Relaxed structures: MgLa2SiSe6

In MgLa2SiSe6, every La atom was replaced by Sc, Y, In or Lu. Each began in the structure of MgLa2SiSe6, and the atoms and the lattice relaxed within its symmetry.

MgSc2SiSe6 (R-3), relaxed in r2SCAN (VASP):
{"group": "R-3", "cell": {"a": 6.671, "c": 17.748}, "sites": [["Mg", "3a", 0, 0, 0], ["Sc", "6c", 0, 0, 0.3171], ["Se", "18f", 0.0157, 0.7026, 0.581], ["Si", "3b", 0, 0, 0.5]]}

MgSc2SiSe6 (R-3), relaxed in PBEsol (VASP):
{"group": "R-3", "cell": {"a": 6.581, "c": 17.663}, "sites": [["Mg", "3a", 0, 0, 0], ["Sc", "6c", 0, 0, 0.3204], ["Se", "18f", 0.0124, 0.6958, 0.5795], ["Si", "3b", 0, 0, 0.5]]}

MgY2SiSe6 (R-3), relaxed in PBEsol (VASP):
{"group": "R-3", "cell": {"a": 6.917, "c": 17.419}, "sites": [["Mg", "3a", 0, 0, 0], ["Se", "18f", 0.0205, 0.6262, 0.248], ["Si", "3b", 0, 0, 0.5], ["Y", "6c", 0, 0, 0.302]]}

MgIn2SiSe6 (R-3), relaxed in PBEsol (VASP):
{"group": "R-3", "cell": {"a": 6.703, "c": 17.71}, "sites": [["In", "6c", 0, 0, 0.307], ["Mg", "3a", 0, 0, 0], ["Se", "18f", 0.0194, 0.6391, 0.2475], ["Si", "3b", 0, 0, 0.5]]}

MgLu2SiSe6 (R-3), relaxed in PBEsol (VASP):
{"group": "R-3", "cell": {"a": 6.772, "c": 17.691}, "sites": [["Lu", "6c", 0, 0, 0.3117], ["Mg", "3a", 0, 0, 0], ["Se", "18f", 0.0172, 0.638, 0.2464], ["Si", "3b", 0, 0, 0.5]]}

MgIn2SiSe6 (R-3), held on the lattice of MgLa2SiSe6, relaxed in r2SCAN (VASP):
{"group": "R-3", "cell": {"a": 7.241, "c": 16.165}, "sites": [["In", "6c", 0, 0, 0.2955], ["Mg", "3a", 0, 0, 0], ["Se", "18f", 0.0245, 0.3035, 0.584], ["Si", "3b", 0, 0, 0.5]]}

MgIn2SiSe6 (R-3), held on the lattice of MgLa2SiSe6, relaxed in PBEsol (VASP):
{"group": "R-3", "cell": {"a": 7.218, "c": 15.684}, "sites": [["In", "6c", 0, 0, 0.2922], ["Mg", "3a", 0, 0, 0], ["Se", "18f", 0.0258, 0.307, 0.5832], ["Si", "3b", 0, 0, 0.5]]}
